Orthorhombic Mg4La2PtZn from first principles

This crystal was modelled from Mg4La2PtAg (Amm2) by replacing Ag by Zn.

Structure relaxed by r2SCAN in our DFT code. Also run on that structure: all-electron WC (FLEUR). Relaxed separately: PBEsol (our DFT code) and the machine-learned potential PET-OMAD-S.

Computing times, on virtual CPUs of a shared AMD EPYC server
Method | k-points | One run
r2SCAN (our DFT code) | 4×9×9 | 2.4 min on 1 CPU
PBEsol (our DFT code) | 4×9×9 | 64 s on 1 CPU
WC (FLEUR) | 4×9×9 | not given
r2SCAN+SOC (our DFT code) | 4×9×9 | 3 min on 2 CPUs
PET-OMAD-S | n/a | under 1 s on 1 CPU
One run is the wall time to compute the 8-atom cell from scratch, at fixed geometry with those k-points, plus any analysis of its bands, orbitals and charges, which differs between methods.

The density of states is a broadened average over interpolated bands, and can be 20% or more from the value at the Fermi level itself.

The crystal is orthorhombic (Amm2). Its primitive cell in POSCAR format:
Mg4La2PtZn
1.0
8.1161 0 0
0 2.257 5.2412
0 -2.257 5.2412
Mg Zn La Pt
4 1 2 1
Direct
0.1895 0.7158 0.7158
0.8105 0.7158 0.7158
0.3019 0.4086 0.4086
0.6981 0.4086 0.4086
0.5 0.8294 0.8294
0 0.003 0.003
0.5 0.1201 0.1201
0 0.2837 0.2837

At 0 K, PBEsol finds no imaginary vibration at the zone centre, though PET-OMAD-S finds it unstable, with imaginary vibration at the zone centre (down to 116i cm⁻¹).

Formation energy (eV/atom): r2SCAN gives −0.479, PBEsol gives −0.424, PET-OMAD-S gives −0.405
Volume per atom (Å³): r2SCAN gives 24.00, PBEsol gives 23.27, PET-OMAD-S gives 23.30
Bulk modulus (GPa): r2SCAN gives 53, PBEsol gives 55
Density of states at E_F (states/eV per atom): r2SCAN gives 0.58, PBEsol gives 0.63, WC gives 0.64
Shear modulus (GPa): r2SCAN gives 27, PBEsol gives 27
Debye temperature from elasticity (K): r2SCAN gives 255, PBEsol gives 255
Highest phonon at Γ (cm⁻¹): PBEsol gives 257, PET-OMAD-S gives 254

It has no band gap in r2SCAN.